Relaxed structures: VCo3

In VCo3, one Co atom in 24 was replaced by Ga, As or Au. All runs used one cell of 32 atoms, in which the atoms and the lattice relaxed.

Ga substituting for Co in VCo3 (Pm-3m), 1 in 24, relaxed in r2SCAN:
{"group": "P4/mmm", "cell": {"a": 7.015, "c": 6.908}, "sites": [["Co", "1b", 0, 0, 0.5], ["Co", "1c", 0.5, 0.5, 0], ["Co", "1d", 0.5, 0.5, 0.5], ["Co", "2e", 0, 0.5, 0.5], ["Co", "2f", 0, 0.5, 0], ["Co", "8s", 0, 0.2534, 0.2516], ["Co", "8t", 0.2506, 0.5, 0.251], ["Ga", "1a", 0, 0, 0], ["V", "4j", 0.2593, 0.2593, 0], ["V", "4k", 0.249, 0.249, 0.5]]}

Ga substituting for Co in VCo3 (Pm-3m), 1 in 24, relaxed in PBEsol:
{"group": "P4/mmm", "cell": {"a": 6.991, "c": 6.894}, "sites": [["Co", "1b", 0, 0, 0.5], ["Co", "1c", 0.5, 0.5, 0], ["Co", "1d", 0.5, 0.5, 0.5], ["Co", "2e", 0, 0.5, 0.5], ["Co", "2f", 0, 0.5, 0], ["Co", "8s", 0, 0.2533, 0.2515], ["Co", "8t", 0.2505, 0.5, 0.2509], ["Ga", "1a", 0, 0, 0], ["V", "4j", 0.2594, 0.2594, 0], ["V", "4k", 0.2488, 0.2488, 0.5]]}

Ga substituting for Co in VCo3 (Pm-3m), 1 in 24, relaxed in r2SCAN+rVV10:
{"group": "P4/mmm", "cell": {"a": 6.995, "c": 6.89}, "sites": [["Co", "1b", 0, 0, 0.5], ["Co", "1c", 0.5, 0.5, 0], ["Co", "1d", 0.5, 0.5, 0.5], ["Co", "2e", 0, 0.5, 0.5], ["Co", "2f", 0, 0.5, 0], ["Co", "8s", 0, 0.2534, 0.2516], ["Co", "8t", 0.2506, 0.5, 0.251], ["Ga", "1a", 0, 0, 0], ["V", "4j", 0.2592, 0.2592, 0], ["V", "4k", 0.249, 0.249, 0.5]]}

Ga substituting for Co in VCo3 (Pm-3m), 1 in 24, relaxed in HSE06:
{"group": "P4/mmm", "cell": {"a": 6.981, "c": 6.872}, "sites": [["Co", "1b", 0, 0, 0.5], ["Co", "1c", 0.5, 0.5, 0], ["Co", "1d", 0.5, 0.5, 0.5], ["Co", "2e", 0, 0.5, 0.5], ["Co", "2f", 0, 0.5, 0], ["Co", "8s", 0, 0.2534, 0.252], ["Co", "8t", 0.2507, 0.5, 0.2514], ["Ga", "1a", 0, 0, 0], ["V", "4j", 0.2605, 0.2605, 0], ["V", "4k", 0.2487, 0.2487, 0.5]]}

As substituting for Co in VCo3 (Pm-3m), 1 in 24, relaxed in r2SCAN:
{"group": "P4/mmm", "cell": {"a": 7.013, "c": 6.912}, "sites": [["As", "1a", 0, 0, 0], ["Co", "1b", 0, 0, 0.5], ["Co", "1c", 0.5, 0.5, 0], ["Co", "1d", 0.5, 0.5, 0.5], ["Co", "2e", 0, 0.5, 0.5], ["Co", "2f", 0, 0.5, 0], ["Co", "8s", 0, 0.253, 0.2503], ["Co", "8t", 0.2503, 0.5, 0.2508], ["V", "4j", 0.2605, 0.2605, 0], ["V", "4k", 0.2492, 0.2492, 0.5]]}

As substituting for Co in VCo3 (Pm-3m), 1 in 24, relaxed in PBEsol:
{"group": "P4/mmm", "cell": {"a": 6.991, "c": 6.893}, "sites": [["As", "1a", 0, 0, 0], ["Co", "1b", 0, 0, 0.5], ["Co", "1c", 0.5, 0.5, 0], ["Co", "1d", 0.5, 0.5, 0.5], ["Co", "2e", 0, 0.5, 0.5], ["Co", "2f", 0, 0.5, 0], ["Co", "8s", 0, 0.253, 0.2501], ["Co", "8t", 0.2503, 0.5, 0.2507], ["V", "4j", 0.2604, 0.2604, 0], ["V", "4k", 0.2491, 0.2491, 0.5]]}

As substituting for Co in VCo3 (Pm-3m), 1 in 24, relaxed in r2SCAN+rVV10:
{"group": "P4/mmm", "cell": {"a": 6.994, "c": 6.893}, "sites": [["As", "1a", 0, 0, 0], ["Co", "1b", 0, 0, 0.5], ["Co", "1c", 0.5, 0.5, 0], ["Co", "1d", 0.5, 0.5, 0.5], ["Co", "2e", 0, 0.5, 0.5], ["Co", "2f", 0, 0.5, 0], ["Co", "8s", 0, 0.253, 0.2503], ["Co", "8t", 0.2503, 0.5, 0.2508], ["V", "4j", 0.2604, 0.2604, 0], ["V", "4k", 0.2492, 0.2492, 0.5]]}

As substituting for Co in VCo3 (Pm-3m), 1 in 24, relaxed in HSE06:
{"group": "P4/mmm", "cell": {"a": 6.974, "c": 6.871}, "sites": [["As", "1a", 0, 0, 0], ["Co", "1b", 0, 0, 0.5], ["Co", "1c", 0.5, 0.5, 0], ["Co", "1d", 0.5, 0.5, 0.5], ["Co", "2e", 0, 0.5, 0.5], ["Co", "2f", 0, 0.5, 0], ["Co", "8s", 0, 0.2529, 0.2498], ["Co", "8t", 0.2503, 0.5, 0.2512], ["V", "4j", 0.2614, 0.2614, 0], ["V", "4k", 0.2484, 0.2484, 0.5]]}

Au substituting for Co in VCo3 (Pm-3m), 1 in 24, relaxed in r2SCAN:
{"group": "P4/mmm", "cell": {"a": 7.021, "c": 6.972}, "sites": [["Au", "1a", 0, 0, 0], ["Co", "1b", 0, 0, 0.5], ["Co", "1c", 0.5, 0.5, 0], ["Co", "1d", 0.5, 0.5, 0.5], ["Co", "2e", 0, 0.5, 0.5], ["Co", "2f", 0, 0.5, 0], ["Co", "8s", 0, 0.2552, 0.2566], ["Co", "8t", 0.251, 0.5, 0.2506], ["V", "4j", 0.2613, 0.2613, 0], ["V", "4k", 0.2491, 0.2491, 0.5]]}

Au substituting for Co in VCo3 (Pm-3m), 1 in 24, relaxed in PBEsol:
{"group": "P4/mmm", "cell": {"a": 6.994, "c": 6.955}, "sites": [["Au", "1a", 0, 0, 0], ["Co", "1b", 0, 0, 0.5], ["Co", "1c", 0.5, 0.5, 0], ["Co", "1d", 0.5, 0.5, 0.5], ["Co", "2e", 0, 0.5, 0.5], ["Co", "2f", 0, 0.5, 0], ["Co", "8s", 0, 0.2552, 0.2565], ["Co", "8t", 0.251, 0.5, 0.2505], ["V", "4j", 0.2611, 0.2611, 0], ["V", "4k", 0.2491, 0.2491, 0.5]]}

Au substituting for Co in VCo3 (Pm-3m), 1 in 24, relaxed in r2SCAN+rVV10:
{"group": "P4/mmm", "cell": {"a": 7.001, "c": 6.954}, "sites": [["Au", "1a", 0, 0, 0], ["Co", "1b", 0, 0, 0.5], ["Co", "1c", 0.5, 0.5, 0], ["Co", "1d", 0.5, 0.5, 0.5], ["Co", "2e", 0, 0.5, 0.5], ["Co", "2f", 0, 0.5, 0], ["Co", "8s", 0, 0.2551, 0.2564], ["Co", "8t", 0.251, 0.5, 0.2506], ["V", "4j", 0.2612, 0.2612, 0], ["V", "4k", 0.2492, 0.2492, 0.5]]}

Au substituting for Co in VCo3 (Pm-3m), 1 in 24, relaxed in HSE06:
{"group": "P4/mmm", "cell": {"a": 6.984, "c": 6.938}, "sites": [["Au", "1a", 0, 0, 0], ["Co", "1b", 0, 0, 0.5], ["Co", "1c", 0.5, 0.5, 0], ["Co", "1d", 0.5, 0.5, 0.5], ["Co", "2e", 0, 0.5, 0.5], ["Co", "2f", 0, 0.5, 0], ["Co", "8s", 0, 0.2548, 0.257], ["Co", "8t", 0.2513, 0.5, 0.2505], ["V", "4j", 0.262, 0.262, 0], ["V", "4k", 0.2486, 0.2486, 0.5]]}
